Tetragonal La2NiSiTe6 from first principles

La2NiSiTe6 was derived from La2NiSiS6 (P4/mmm; itself made from LaCoO3 by substitution) by replacing S by Te.

How was it computed?
Structure relaxed by PBEsol in a DFT program. Relaxed separately: the machine-learned potential PET-OMat-S and r2SCAN.

Computing times, on virtual CPUs of a shared Intel Xeon (Granite Rapids) server
Method | k-points | One run
PBEsol | 7×7×3 | 70 s on 1 CPU
r2SCAN | 7×7×3 | 57 s on 1 CPU
HSEsol | 4×4×2 | 2.5 min on 6 CPUs
PET-OMat-S | n/a | under 1 s on 1 CPU
One run is the wall time to compute the 10-atom cell from scratch, at fixed geometry with those k-points, plus any analysis of its bands, orbitals and charges, which differs between methods.

A machine-learned potential finds that this structure, once disturbed, distorts and gains at least 225 meV per atom. The density of states is a broadened average over interpolated bands, and can be 20% or more from the value at the Fermi level itself. PBEsol: This metal's phonons change too much with the k-mesh or smearing to give. The properties listed below are for a state with no moment on Ni.

Where are the atoms?
data_La2NiSiTe6
_symmetry_space_group_name_H-M 'P4/mmm'
_symmetry_Int_Tables_number 123
_cell_length_a 5.178
_cell_length_b 5.178
_cell_length_c 10.263
_cell_angle_alpha 90
_cell_angle_beta 90
_cell_angle_gamma 90
loop_
_atom_site_label
_atom_site_fract_x
_atom_site_fract_y
_atom_site_fract_z
Si1 0 0 0.5
Te1 0 0 0.243
Te2 0 0.5 0
Te3 0 0.5 0.5
Ni1 0 0 0
La1 0.5 0.5 0.2284

What is known of its stability?
At 0 K, PBEsol finds it unstable, with imaginary vibration at the zone centre (down to 68i cm⁻¹).

What does the calculation predict?
Property | Method and value
Formation energy (eV/atom) | PBEsol gives −0.541, PET-OMat-S gives −0.538, r2SCAN gives −0.618
Volume per atom (Å³) | PBEsol gives 27.52, PET-OMat-S gives 29.12, r2SCAN gives 28.80
Density of states at E_F (states/eV per atom) | PBEsol gives 0.55, r2SCAN gives 0.52

It has no band gap in PBEsol.